Computed properties of La2FeO4 (I4/mmm)

This crystal was built from La2NiO4 (I4/mmm) by replacing Ni by Cu, then replacing Cu by Fe.

How was it computed?
We optimised the atoms and lattice with plane-wave PBEsol in GPAW, keeping the symmetry. We then ran r2SCAN (VASP) on the result. For comparison we relaxed it with the machine-learned potential PET-OMat-S.

Computing times, on virtual CPUs of a shared Intel Xeon server
Method | k-points | One run
PBEsol (GPAW) | 10×10×10 | 20 min on 8 CPUs
r2SCAN (VASP) | 10×10×10 | not given
PET-OMat-S | n/a | under 1 s on 1 CPU
One run is the wall time to compute the 7-atom cell from scratch, at fixed geometry with those k-points, plus any analysis of its bands, orbitals and charges, which differs between methods.

A machine-learned potential finds that this structure, once disturbed, distorts and gains at least 39 meV per atom. PBEsol often misses the gap of magnetic compounds like this one. The density of states is a broadened average over interpolated bands, and can be 20% or more from the value at the Fermi level itself. The spins were started parallel, and another order may lie lower.

Where are the atoms?
The crystal is tetragonal (I4/mmm). Its primitive cell in fractional coordinates:
a, b, c = 3.777, 3.777, 6.961 Å; α, β, γ = 74.26°, 74.26°, 90°
O 0.1795 0.1795 0.641
O 0.8205 0.8205 0.359
O 0.5 0 0
O 0 0.5 0
Fe 0 0 0
La 0.3605 0.3605 0.2789
La 0.6395 0.6395 0.7211

What is known of its stability?
At 0 K, PET-OMat-S finds it unstable, with imaginary vibration in a supercell of 56 atoms (down to 111i cm⁻¹).

What does the calculation predict?
Property | Method and value
Formation energy (eV/atom) | PBEsol gives −2.712
Spin moment per atom (μB) | PBEsol gives 0.41, r2SCAN gives 0.51
Volume per atom (Å³) | PBEsol gives 13.10, PET-OMat-S gives 13.93
Bulk modulus (GPa) | PET-OMat-S gives 117
Density of states at E_F (states/eV per atom) | PBEsol gives 0.33, r2SCAN gives 0.25

It has no band gap in PBEsol, and the states at the Fermi level are mainly Fe d.